Relaxed structures: Pb2ZrTiO6

Biaxial strain was applied to Pb2ZrTiO6 in the (001) plane. Positive strain is tensile. The atoms and the rest of the lattice relaxed, so that the only stress is the imposed one.

Pb2ZrTiO6 (I4/m), -1.6% biaxial strain in the (001) plane, relaxed in PBEsol (VASP):
{"group": "I4/m", "cell": {"a": 5.564, "c": 8.226}, "sites": [["O", "4e", 0, 0, 0.2567], ["O", "8h", 0.1945, 0.2889, 0.5], ["Pb", "4d", 0, 0.5, 0.25], ["Ti", "2b", 0, 0, 0.5], ["Zr", "2a", 0, 0, 0]]}

Pb2ZrTiO6 (I4/m), -0.8% biaxial strain in the (001) plane, relaxed in PBEsol (VASP):
{"group": "I4/m", "cell": {"a": 5.609, "c": 8.171}, "sites": [["O", "4e", 0, 0, 0.257], ["O", "8h", 0.1978, 0.286, 0.5], ["Pb", "4d", 0, 0.5, 0.25], ["Ti", "2b", 0, 0, 0.5], ["Zr", "2a", 0, 0, 0]]}

Pb2ZrTiO6 (I4/m), +0.8% biaxial strain in the (001) plane, relaxed in PBEsol (VASP):
{"group": "I4/m", "cell": {"a": 5.7, "c": 8.07}, "sites": [["O", "4e", 0, 0, 0.2577], ["O", "8h", 0.204, 0.2807, 0.5], ["Pb", "4d", 0, 0.5, 0.25], ["Ti", "2b", 0, 0, 0.5], ["Zr", "2a", 0, 0, 0]]}

Pb2ZrTiO6 (I4/m), +1.6% biaxial strain in the (001) plane, relaxed in PBEsol (VASP):
{"group": "I4/m", "cell": {"a": 5.745, "c": 8.025}, "sites": [["O", "4e", 0, 0, 0.2581], ["O", "8h", 0.2067, 0.2785, 0.5], ["Pb", "4d", 0, 0.5, 0.25], ["Ti", "2b", 0, 0, 0.5], ["Zr", "2a", 0, 0, 0]]}

Pb2ZrTiO6 (I4/m), +1.6% biaxial strain in the (001) plane, other dimensions held, relaxed in PBEsol (VASP):
{"group": "I4/m", "cell": {"a": 5.745, "c": 8.119}, "sites": [["O", "4e", 0, 0, 0.2577], ["O", "8h", 0.2058, 0.2792, 0.5], ["Pb", "4d", 0, 0.5, 0.25], ["Ti", "2b", 0, 0, 0.5], ["Zr", "2a", 0, 0, 0]]}
